Relaxed structures: Pt3GeSe4

In a sheet of Pt3GeSe4, every Ge atom was replaced by Cu, Zn or Cd. Each began in the structure of Pt3GeSe4, and the atoms and the in-plane lattice relaxed within its symmetry.

A sheet of Pt3CuSe4, relaxed in PBE (GPAW):
8
Lattice="6.7138 0 0 0 6.7138 0 0 0 15.1478" pbc="T T F"
Cu 1.678 0 7.088
Pt 5.035 3.357 7.315
Se 0.014 1.665 7.863
Se 3.343 1.665 7.863
Se 0.014 5.049 7.863
Se 3.343 5.049 7.863
Pt 5.035 0 8.638
Pt 1.678 3.357 8.638

A sheet of Pt3ZnSe4, relaxed in PBE (GPAW):
8
Lattice="6.8038 0 0 0 6.8038 0 0 0 15.1499" pbc="T T F"
Zn 1.701 0 7.049
Pt 5.103 3.402 7.373
Se 3.416 1.715 7.896
Se 6.789 1.715 7.896
Se 3.416 5.088 7.896
Se 6.789 5.088 7.896
Pt 5.103 0 8.569
Pt 1.701 3.402 8.569

A sheet of Pt3CdSe4, relaxed in PBE (GPAW):
8
Lattice="6.877 0 0 0 6.877 0 0 0 15.1943" pbc="T T F"
Cd 1.719 0 6.804
Pt 5.158 3.439 7.494
Se 3.477 1.758 7.961
Se 6.839 1.758 7.961
Se 3.477 5.119 7.961
Se 6.839 5.119 7.961
Pt 5.158 0 8.615
Pt 1.719 3.439 8.615

A sheet of Pt3CdSe4, held on the lattice of Pt3GeSe4, relaxed in PBE (GPAW):
8
Lattice="6.716 0 0 0 6.716 0 0 0 15.2753" pbc="T T F"
Cd 1.679 0 6.427
Pt 5.037 3.358 7.197
Se 3.377 1.698 7.695
Se 6.697 1.698 7.695
Se 3.377 5.018 7.695
Se 6.697 5.018 7.695
Pt 5.037 0 8.386
Pt 1.679 3.358 8.386
